Monoclinic MgCd3S2TeSe from first principles

MgCd3S2TeSe was built from MgCd3S2Se2 (Fmm2; itself made from CdSe by substitution) by replacing 50% of the Se by Te in an ordered pattern.

Method
We optimised the atoms and lattice with plane-wave r2SCAN in our DFT code, keeping the symmetry. We then ran the hybrid HSE06 (our DFT code) on the result. For comparison we relaxed it with PBEsol (our DFT code).

Computing times, on virtual CPUs of a shared AMD EPYC server
Method | k-points | One run
r2SCAN (our DFT code) | 5×5×5 | 2 min on 1 CPU
PBEsol (our DFT code) | 5×5×5 | 76 s on 1 CPU
r2SCAN+D4 (our DFT code) | 5×5×5 | 72 s on 1 CPU
rMGGAC (VASP) | 5×5×5 | not given
HSE06 (our DFT code) | 3×3×3 | 87 s on 1 CPU
DSH (our DFT code) | 3×3×3 | 2.3 min on 1 CPU
One run is the wall time to compute the 8-atom cell from scratch, at fixed geometry with those k-points, plus any analysis of its bands, orbitals and charges, which differs between methods. One run of DSH (our DFT code) leaves out the run for its permittivity.

Spin-orbit coupling is left out of the properties listed below, though the crystal holds Te. The formation energy's elemental references include the S8 molecule.

Structure
data_MgCd3S2TeSe
_symmetry_space_group_name_H-M 'Cm'
_symmetry_Int_Tables_number 8
_cell_length_a 8.602
_cell_length_b 8.576
_cell_length_c 7.4
_cell_angle_alpha 90
_cell_angle_beta 125.31
_cell_angle_gamma 90
loop_
_atom_site_label
_atom_site_fract_x
_atom_site_fract_y
_atom_site_fract_z
Mg1 0.2786 0 0.5296
S1 0.3718 0.2449 0.7441
Te1 0.885 0 0.2546
Se1 0.3702 0 0.2554
Cd1 0.2379 0.2394 0.9787
Cd2 0.7469 0 0.5148

Mg has 2 S at 2.47, 1 Se at 2.57 and 1 Te at 2.76 Å; Cd has 2 S at 2.58 to 2.59, 1 Se at 2.65 and 1 Te at 2.79 Å.

Stability
At 0 K, r2SCAN finds no imaginary vibration at the zone centre.

Properties
Property | r2SCAN | HSE06 | PBEsol
Band gap (eV) | 1.55 | 1.98 | 1.02
Formation energy (eV/atom) | −0.899 | n/a | −0.701
Volume per atom (Å³) | 27.85 | n/a | 27.21
Mean static permittivity | 9.0 | n/a | n/a
Bulk modulus (GPa) | n/a | n/a | 51
Harmonic-mean electron mass (m_e) | 0.162 | n/a | 0.120

In r2SCAN the gap is direct; the valence edge is mainly Te p and Se p.